Cd4GeSiO8 (P2/m)

Cd4GeSiO8 was modelled from Cd4SnSiO8 (P2/m; itself made from Cd2SnO4 by substitution) by replacing Sn by Ge.

How was it computed?
We optimised the atoms and lattice with plane-wave r2SCAN in VASP, keeping the symmetry. We then ran the hybrid HSE06@PBE (GPAW) on the result. For comparison we relaxed it with PBEsol (VASP).

Computing times, on virtual CPUs of a shared Intel Xeon server
Method | k-points | One run
r2SCAN (VASP) | 5×9×3 | not given
PBEsol (VASP) | 5×9×3 | not given
mBJ (VASP) | 5×9×3 | not given
HSE06@PBE (GPAW) | 3×5×2 | 5.5 min on 4 CPUs
One run is the wall time to compute the 14-atom cell from scratch, at fixed geometry with those k-points, plus any analysis of its bands, orbitals and charges, which differs between methods.

Where are the atoms?
The crystal is monoclinic, P2/m (No. 10), with a = 5.490 Å, b = 2.976 Å, c = 9.637 Å, β = 90.4°. Its sites are O 2m (0.119, 0, 0.168), 2m (0.622, 0, 0.319), 2n (0.280, 1/2, 0.457), 2n (0.794, 1/2, 0.043); Si 1a (0, 0, 0); Cd 2n (0.059, 1/2, 0.678), 2n (0.441, 1/2, 0.168); Ge 1g (1/2, 0, 1/2). Cd has 6 O at 2.26 to 2.46 Å; Si has 6 O at 1.74 to 1.91 Å; Ge has 6 O at 1.87 to 1.96 Å.

What does the calculation predict?
Property | r2SCAN | HSE06@PBE | PBEsol
Band gap (eV) | 1.38 | 2.35 | 0.79
Formation energy (eV/atom) | −1.704 | n/a | −1.573
Volume per atom (Å³) | 11.24 | n/a | 11.21
Harmonic-mean electron mass (m_e) | 0.202 | n/a | 0.167
Harmonic-mean hole mass (m_e) | n/a | n/a | 2.20

In r2SCAN the gap is direct; the valence edge is mainly O p; the conduction edge is mainly Cd s and O s. mBJ in the program VASP disagrees on the harmonic-mean electron mass, giving 0.293 m_e.

What is known of its stability?
At 0 K, the machine-learned potential MACE-MPA-0 finds no imaginary vibration in a supercell of 28 atoms.